Relaxed structures: AuAgSn3

In AuAgSn3, every Sn atom was replaced by In or Pb. Each began in the structure of AuAgSn3, and the atoms and the lattice relaxed within its symmetry.

AuAgIn3 (C2), relaxed in r2SCAN:
{"group": "C2", "cell": {"a": 11.893, "b": 6.813, "c": 5.75, "beta": 100.77}, "sites": [["Ag", "4c", 0.1454, 0.7202, 0.2522], ["Au", "2a", 0, 0.0325, 0], ["Au", "2b", 0, 0.4641, 0.5], ["In", "4c", 0.1209, 0.7848, 0.7453], ["In", "4c", 0.1425, 0.3532, 0.9345], ["In", "4c", 0.1428, 0.1434, 0.4283]]}

AuAgIn3 (C2), relaxed in PBEsol:
{"group": "C2", "cell": {"a": 11.478, "b": 6.823, "c": 5.727, "beta": 99.6}, "sites": [["Ag", "4c", 0.143, 0.7179, 0.2445], ["Au", "2a", 0, 0.0346, 0], ["Au", "2b", 0, 0.4625, 0.5], ["In", "4c", 0.1201, 0.7845, 0.7389], ["In", "4c", 0.1428, 0.3601, 0.938], ["In", "4c", 0.1433, 0.1389, 0.4304]]}

AuAgPb3 (C2), unstable to distortion according to a learned potential, relaxed in PBEsol:
{"group": "C2", "cell": {"a": 11.026, "b": 6.651, "c": 7.079, "beta": 104.87}, "sites": [["Ag", "4c", 0.1108, 0.6368, 0.1881], ["Au", "2a", 0, 0.0094, 0], ["Au", "2b", 0, 0.4899, 0.5], ["Pb", "4c", 0.1121, 0.8489, 0.7126], ["Pb", "4c", 0.1443, 0.1673, 0.3831], ["Pb", "4c", 0.1508, 0.3474, 0.8846]]}

AuAgPb3 (C2), held on the lattice of AuAgSn3, relaxed in r2SCAN:
{"group": "C2", "cell": {"a": 11.773, "b": 6.435, "c": 6.3, "beta": 94.09}, "sites": [["Ag", "4c", 0.1082, 0.6516, 0.1552], ["Au", "2a", 0, 0.0228, 0], ["Au", "2b", 0, 0.4939, 0.5], ["Pb", "4c", 0.1241, 0.8285, 0.6882], ["Pb", "4c", 0.1342, 0.1781, 0.3466], ["Pb", "4c", 0.1642, 0.3334, 0.8545]]}

AuAgPb3 (C2), held on the lattice of AuAgSn3, relaxed in PBEsol:
{"group": "C2", "cell": {"a": 11.356, "b": 6.532, "c": 6.235, "beta": 95.9}, "sites": [["Ag", "4c", 0.125, 0.6745, 0.197], ["Au", "2a", 0, 0.0227, 0], ["Au", "2b", 0, 0.4824, 0.5], ["Pb", "4c", 0.1231, 0.8175, 0.7075], ["Pb", "4c", 0.1379, 0.1563, 0.3767], ["Pb", "4c", 0.1519, 0.3491, 0.8869]]}
